Relaxed structures: Fe3Co7

The amount of Zn in Fe3Co7 was varied, by putting it in place of one Co atom (site 1 of 4) in cells of 30 and 10 atoms. In each cell the atoms and the lattice relaxed.

Fe3Co7 (P-6m2), spin-polarized, relaxed in PBEsol (doubtful):
{"group": "P-6m2", "cell": {"a": 2.444, "c": 19.73}, "sites": [["Co", "1d", "1/3", "2/3", 0.5], ["Co", "2g", 0, 0, 0.3994], ["Co", "2h", "1/3", "2/3", 0.1], ["Co", "2h", "1/3", "2/3", 0.2979], ["Fe", "1a", 0, 0, 0], ["Fe", "2g", 0, 0, 0.198]]}

Fe3Co7 (P-6m2), spin-polarized, relaxed in HSEsol (doubtful):
{"group": "P-6m2", "cell": {"a": 2.566, "c": 20.233}, "sites": [["Co", "1d", "1/3", "2/3", 0.5], ["Co", "2g", 0, 0, 0.4021], ["Co", "2h", "1/3", "2/3", 0.1059], ["Co", "2h", "1/3", "2/3", 0.2989], ["Fe", "1a", 0, 0, 0], ["Fe", "2g", 0, 0, 0.2033]]}

Fe3Co7 (P-6m2), spin-polarized, relaxed in HSE06 (doubtful):
{"group": "P-6m2", "cell": {"a": 2.611, "c": 20.605}, "sites": [["Co", "1d", "1/3", "2/3", 0.5], ["Co", "2g", 0, 0, 0.401], ["Co", "2h", "1/3", "2/3", 0.1066], ["Co", "2h", "1/3", "2/3", 0.2987], ["Fe", "1a", 0, 0, 0], ["Fe", "2g", 0, 0, 0.2041]]}

Zn substituting for Co (site 1 of 4) in Fe3Co7 (P-6m2), 4.76% Zn, spin-polarized, relaxed in PBEsol:
{"group": "P31m", "cell": {"a": 4.254, "c": 20.203}, "sites": [["Co", "1a", 0, 0, 0.1016], ["Co", "1a", 0, 0, 0.3035], ["Co", "1a", 0, 0, 0.4999], ["Co", "1a", 0, 0, 0.6953], ["Co", "2b", "1/3", "2/3", 0.1013], ["Co", "2b", "1/3", "2/3", 0.3035], ["Co", "2b", "1/3", "2/3", 0.4995], ["Co", "2b", "1/3", "2/3", 0.6959], ["Co", "2b", "1/3", "2/3", 0.8997], ["Co", "3c", 0, 0.6666, 0.5978], ["Co", "3c", 0, 0.6667, 0.4012], ["Fe", "3c", 0, 0.6633, 0.0024], ["Fe", "3c", 0, 0.6639, 0.797], ["Fe", "3c", 0, 0.6671, 0.2016], ["Zn", "1a", 0, 0, 0.8999]]}

Zn substituting for Co (site 1 of 4) in Fe3Co7 (P-6m2), 14.3% Zn, spin-polarized, relaxed in PBEsol:
10
Lattice="2.4671 0 0 -1.2335 2.1366 0 0 0 20.2943" pbc="T T T"
Fe 0 0 0.107
Co 0 1.424 2.08
Fe 0 0 4.118
Co 0 1.424 6.181
Co 0 0 8.148
Co 0 1.424 10.135
Co 0 0 12.107
Co 0 1.424 14.089
Fe 0 0 16.103
Zn 0 1.424 18.256

Zn substituting for Co (site 1 of 4) in Fe3Co7 (P-6m2), 14.3% Zn, spin-polarized, relaxed in HSEsol (doubtful):
10
Lattice="2.5083 0 0 -1.2542 2.1723 0 0 0 21.1838" pbc="T T T"
Fe 0 0 0.117
Co 0 1.448 2.15
Fe 0 0 4.284
Co 0 1.448 6.467
Co 0 0 8.45
Co 0 1.448 10.583
Co 0 0 12.71
Co 0 1.448 14.679
Fe 0 0 16.825
Zn 0 1.448 19.062
